Relaxed structures: GaAl3P2As2

One point defect at a time was put into GaAl3P2As2: Al vacancy (next to 2 As and 2 P); Al-on-Ga antisite; Al-on-As antisite. The perfect cell has 32 atoms. Its lattice was held, and the atoms relaxed.

A neutral Al vacancy (next to 2 As and 2 P) in GaAl3P2As2 (P-4m2), 32-atom cell, relaxed in PBEsol (VASP):
{"group": "Imm2", "cell": {"a": 7.876, "b": 7.876, "c": 22.259}, "sites": [["Al", "2a", 0, 0, 0.1195], ["Al", "2a", 0, 0, 0.3796], ["Al", "2a", 0, 0, 0.6195], ["Al", "2a", 0, 0, 0.8764], ["Al", "2b", 0, 0.5, 0.1196], ["Al", "2b", 0, 0.5, 0.6216], ["Al", "2b", 0, 0.5, 0.8798], ["Al", "8e", 0.2418, 0.2521, 0.2524], ["As", "4c", 0.2464, 0, 0.1865], ["As", "4c", 0.2499, 0.5, 0.1852], ["As", "4d", 0, 0.2526, 0.8134], ["As", "4d", 0, 0.2709, 0.3225], ["Ga", "8e", 0.2487, 0.2546, 0.4976], ["P", "4c", 0.2473, 0, 0.9359], ["P", "4c", 0.2497, 0, 0.4399], ["P", "4d", 0, 0.2491, 0.059], ["P", "4d", 0, 0.252, 0.5596]]}

A neutral Al-on-Ga antisite in GaAl3P2As2 (P-4m2), 32-atom cell, relaxed in PBEsol (VASP):
{"group": "I-4m2", "cell": {"a": 7.876, "c": 22.259}, "sites": [["Al", "2a", 0, 0, 0], ["Al", "2b", 0, 0, 0.5], ["Al", "2d", 0, 0.5, 0.75], ["Al", "4f", 0, 0.5, 0.5002], ["Al", "16j", 0.2497, 0.25, 0.1298], ["As", "8i", 0, 0.2499, 0.565], ["As", "8i", 0, 0.2503, 0.0648], ["Ga", "2c", 0, 0.5, 0.25], ["Ga", "4e", 0, 0, 0.2501], ["P", "8i", 0, 0.2495, 0.8101], ["P", "8i", 0, 0.2501, 0.3101]]}

A neutral Al-on-Ga antisite in GaAl3P2As2 (P-4m2), 32-atom cell, relaxed in r2SCAN (VASP):
{"group": "I-4m2", "cell": {"a": 7.877, "c": 22.265}, "sites": [["Al", "2a", 0, 0, 0], ["Al", "2b", 0, 0, 0.5], ["Al", "2d", 0, 0.5, 0.75], ["Al", "4f", 0, 0.5, 0.5001], ["Al", "16j", 0.2498, 0.2499, 0.1294], ["As", "8i", 0, 0.2499, 0.5648], ["As", "8i", 0, 0.2502, 0.0647], ["Ga", "2c", 0, 0.5, 0.25], ["Ga", "4e", 0, 0, 0.25], ["P", "8i", 0, 0.2501, 0.3105], ["P", "8i", 0, 0.2501, 0.8104]]}

A neutral Al-on-As antisite in GaAl3P2As2 (P-4m2), 32-atom cell, spin-polarized, relaxed in PBEsol (VASP):
32
Lattice="0 7.8757 0 -7.8757 0 0 3.9379 3.9379 11.1294" pbc="T T T"
Al -3.938 3.949 0.01
Al -3.938 7.865 0.01
As -3.938 1.969 1.441
Al 0 1.969 1.431
As -3.938 5.907 1.447
As 0 5.907 1.461
Al -5.891 5.907 2.891
Al -1.985 5.907 2.891
Al -5.857 1.969 2.99
Al -2.019 1.969 2.99
P -5.877 3.967 4.258
P -1.999 3.967 4.258
P -5.877 7.846 4.258
P -1.999 7.846 4.258
Ga 0 3.959 5.542
Ga 0 7.854 5.542
Ga -3.938 3.975 5.624
Ga -3.938 7.839 5.624
P 0 9.845 6.82
P 0 5.907 6.901
P -3.938 9.845 6.903
P -3.938 5.907 6.988
Al -1.934 9.845 8.178
Al 1.934 9.845 8.178
Al -1.947 5.907 8.263
Al 1.947 5.907 8.263
As -1.931 3.905 9.653
As 1.931 3.905 9.653
As -1.931 7.908 9.653
As 1.931 7.908 9.653
Al -3.938 7.947 11.019
Al -3.938 11.742 11.019

A neutral Al-on-As antisite in GaAl3P2As2 (P-4m2), 32-atom cell, spin-polarized, relaxed in r2SCAN (VASP):
32
Lattice="0 7.8768 0 -7.8768 0 0 3.9384 3.9384 11.1324" pbc="T T T"
Al -3.938 3.952 0.005
Al -3.938 7.863 0.005
As -3.938 1.969 1.428
Al 0 1.969 1.435
As -3.938 5.908 1.442
As 0 5.908 1.464
Al -5.89 5.908 2.887
Al -1.987 5.908 2.887
Al -5.847 1.969 2.977
Al -2.03 1.969 2.977
P -5.879 3.965 4.25
P -1.998 3.965 4.25
P -5.879 7.85 4.25
P -1.998 7.85 4.25
Ga 0 3.957 5.547
Ga 0 7.858 5.547
Ga -3.938 3.972 5.621
Ga -3.938 7.843 5.621
P 0 9.846 6.84
P 0 5.908 6.912
P -3.938 9.846 6.913
P -3.938 5.908 6.99
Al -1.938 9.846 8.193
Al 1.938 9.846 8.193
Al -1.951 5.908 8.269
Al 1.951 5.908 8.269
As -1.935 3.909 9.66
As 1.935 3.909 9.66
As -1.935 7.906 9.66
As 1.935 7.906 9.66
Al -3.938 7.955 11.029
Al -3.938 11.737 11.029
